Ru2Cl3Br3 (Amm2)

The starting structure is that of RuBr3 (P6_3/mcm), with 1/2 of the Br replaced by Cl in one ordered arrangement.

How was it computed?
We optimised the atoms and lattice with plane-wave rVV10 in our DFT code, keeping the symmetry.

Computing times, on virtual CPUs of a shared Intel Xeon (Granite Rapids) server
Method | k-points | One run
rVV10 (our DFT code) | 6×7×7 | 2.3 min on 1 CPU
r2SCAN+rVV10 (VASP) | 6×7×7 | not given
One run is the wall time to compute the 8-atom cell from scratch, at fixed geometry with those k-points, plus any analysis of its bands, orbitals and charges, which differs between methods.

The density of states is a broadened average over interpolated bands, and can be 20% or more from the value at the Fermi level itself. The orbitals' densities at the program's own Fermi level add up to more than the rVV10 density of states. Two such values in three are over 10% too low, and some by half. The formation energy's elemental references include the Br2 molecule. The geometry comes from the rVV10 functional, which tends to make lattice constants too large, by up to about 3%. A review of the runs doubts the density of states, as the average over energy may be centred away from the program's own Fermi level. A review of the runs doubts the density of states, as the average over energy may be far from the value at the Fermi level itself, and can even change the other way.

What does the calculation predict?
Property | rVV10
Formation energy (eV/atom) | −0.662
Bulk modulus (GPa) | 22
Density of states within 0.4 eV of E_F (states/eV per atom) | 0.60
Shear modulus (GPa) | 9

What is known of its stability?
At 0 K, rVV10 finds no imaginary vibration at the zone centre.

Where are the atoms?
The crystal is orthorhombic, Amm2 (No. 38), with a = 5.810 Å, b = 10.823 Å, c = 6.263 Å. Its sites are Cl 4e (1/2, 0.3465, 0.340), 2a (0, 0, 0.689); Br 4d (0, 0.1652, 0.157), 2b (1/2, 0, 0.326); Ru 4c (0.251, 0, 0.996).